Relaxed structures: TaRuCoPt

In TaRuCoPt, one Co atom in 8 was replaced by Mn or Rh. All runs used one cell of 32 atoms, in which the atoms and the lattice relaxed.

Mn substituting for Co in TaRuCoPt (Pmmm), 1 in 8, spin-polarized, relaxed in PBEsol:
{"group": "Fmmm", "cell": {"a": 7.854, "b": 14.933, "c": 15.059}, "sites": [["Co", "4b", 0, 0, 0.5], ["Co", "8c", 0, 0.25, 0.25], ["Co", "8h", 0, 0.25, 0], ["Co", "8i", 0, 0, 0.249], ["Mn", "4a", 0, 0, 0], ["Pt", "16m", 0, 0.125, 0.3743], ["Pt", "16m", 0, 0.1255, 0.1244], ["Ru", "16j", 0.25, 0.25, 0.1257], ["Ru", "16n", 0.2493, 0, 0.3757], ["Ta", "16k", 0.25, 0.1247, 0.25], ["Ta", "16o", 0.2467, 0.1266, 0.5]]}

Mn substituting for Co in TaRuCoPt (Pmmm), 1 in 8, spin-polarized, relaxed in r2SCAN (doubtful):
{"group": "Fmmm", "cell": {"a": 7.959, "b": 14.894, "c": 15.467}, "sites": [["Co", "4b", 0, 0, 0.5], ["Co", "8c", 0, 0.25, 0.25], ["Co", "8h", 0, 0.2487, 0], ["Co", "8i", 0, 0, 0.25], ["Mn", "4a", 0, 0, 0], ["Pt", "16m", 0, 0.1234, 0.125], ["Pt", "16m", 0, 0.1263, 0.3745], ["Ru", "16k", 0.25, 0.1269, 0.25], ["Ru", "16o", 0.2466, 0.1235, 0.5], ["Ta", "16j", 0.25, 0.25, 0.1225], ["Ta", "16n", 0.2427, 0, 0.3695]]}

Rh substituting for Co in TaRuCoPt (Pmmm), 1 in 8, relaxed in PBEsol:
{"group": "Fmmm", "cell": {"a": 7.851, "b": 14.933, "c": 15.115}, "sites": [["Co", "4b", 0, 0, 0.5], ["Co", "8c", 0, 0.25, 0.25], ["Co", "8h", 0, 0.2499, 0], ["Co", "8i", 0, 0, 0.25], ["Pt", "16m", 0, 0.125, 0.3749], ["Pt", "16m", 0, 0.1263, 0.1266], ["Rh", "4a", 0, 0, 0], ["Ru", "16j", 0.25, 0.25, 0.1252], ["Ru", "16n", 0.2485, 0, 0.3737], ["Ta", "16k", 0.25, 0.1249, 0.25], ["Ta", "16o", 0.2479, 0.1264, 0.5]]}

Rh substituting for Co in TaRuCoPt (Pmmm), 1 in 8, relaxed in r2SCAN:
{"group": "Fmmm", "cell": {"a": 7.905, "b": 15.01, "c": 15.132}, "sites": [["Co", "4b", 0, 0, 0.5], ["Co", "8c", 0, 0.25, 0.25], ["Co", "8h", 0, 0.2499, 0], ["Co", "8i", 0, 0, 0.2501], ["Pt", "16m", 0, 0.125, 0.3749], ["Pt", "16m", 0, 0.1263, 0.1268], ["Rh", "4a", 0, 0, 0], ["Ru", "16j", 0.25, 0.25, 0.1251], ["Ru", "16n", 0.2485, 0, 0.3734], ["Ta", "16k", 0.25, 0.125, 0.25], ["Ta", "16o", 0.2482, 0.1263, 0.5]]}

Rh substituting for Co in TaRuCoPt (Pmmm), 1 in 8, relaxed in HSE06:
{"group": "Fmmm", "cell": {"a": 7.889, "b": 14.997, "c": 15.039}, "sites": [["Co", "4b", 0, 0, 0.5], ["Co", "8c", 0, 0.25, 0.25], ["Co", "8h", 0, 0.25, 0], ["Co", "8i", 0, 0, 0.2503], ["Pt", "16m", 0, 0.125, 0.3751], ["Pt", "16m", 0, 0.1263, 0.1267], ["Rh", "4a", 0, 0, 0], ["Ru", "16j", 0.25, 0.25, 0.125], ["Ru", "16n", 0.2486, 0, 0.3734], ["Ta", "16k", 0.25, 0.125, 0.25], ["Ta", "16o", 0.2487, 0.1259, 0.5]]}
